Crystal record: Ta4RhCu (Cmmm)

Ta4RhCu was built from Ti4RhCu (Cmmm) by replacing Ti by Ta.

Method
Our DFT code relaxed the cell in r2SCAN, with our DFT code's soft PAW datasets, plane waves to 500 eV, Gaussian smearing of 0.1 eV. A copy was also relaxed with the hybrid HSE06 (our DFT code), PBEsol (our DFT code) and the hybrid HSE03+SOC (our DFT code).

Computing times, on virtual CPUs of a shared AMD EPYC server
Method | k-points | One run
r2SCAN (our DFT code) | 9×9×9 | 73 s on 1 CPU
PBEsol (our DFT code) | 9×9×9 | 50 s on 1 CPU
OFR2 (VASP) | 9×9×9 | not given
r2SCAN+SOC (our DFT code) | 9×9×9 | 1.8 min on 2 CPUs
HSE06 (our DFT code) | 7×7×7 | 53 s on 4 CPUs
HSE03+SOC (our DFT code) | 7×7×7 | 1.8 min on 16 CPUs
One run is the wall time to compute the 6-atom cell from scratch, at fixed geometry with those k-points, plus any analysis of its bands, orbitals and charges, which differs between methods.

A machine-learned potential finds that this structure, once disturbed, distorts and gains at least 30 meV per atom. HSE06 tends to make a metal's bands too wide and its moments too large, so a GGA is often nearer to measurement. HSE03+SOC tends to make a metal's bands too wide and its moments too large, so a GGA is often nearer to measurement. HSE03 is the screened hybrid HSE with about the range that was first printed for it, which is shorter than HSE06's. The density of states is a broadened average over interpolated bands, and can be 20% or more from the value at the Fermi level itself.

Structure
data_Ta4RhCu
_symmetry_space_group_name_H-M 'Cmmm'
_symmetry_Int_Tables_number 65
_cell_length_a 4.581
_cell_length_b 9.291
_cell_length_c 4.644
_cell_angle_alpha 90
_cell_angle_beta 90
_cell_angle_gamma 90
loop_
_atom_site_label
_atom_site_fract_x
_atom_site_fract_y
_atom_site_fract_z
Ta1 0 0.3366 0
Ta2 0 0.1629 0.5
Cu1 0 0.5 0.5
Rh1 0 0 0

Properties
Formation energy (eV/atom): r2SCAN gives −0.028, HSE06 gives −0.075, PBEsol gives −0.013
Volume per atom (Å³): r2SCAN gives 16.47, HSE06 gives 16.53, PBEsol gives 16.19, HSE03+SOC gives 16.54
Bulk modulus (GPa): HSE06 gives 219
Density of states at E_F (states/eV per atom): r2SCAN gives 0.89, HSE06 gives 0.59, PBEsol gives 0.97, HSE03+SOC gives 0.75
Highest phonon at Γ (cm⁻¹): r2SCAN gives 179, PBEsol gives 179

It has no band gap in r2SCAN, and the states at the Fermi level are mainly Ta d. It has none in HSE06 or HSE03+SOC either. The machine-learned potential MACE-MPA-0 disagrees on the highest TO phonon at Γ, giving 132 cm⁻¹.

Stability
At 0 K, r2SCAN finds it unstable, with imaginary vibration at the zone centre (down to 57i cm⁻¹).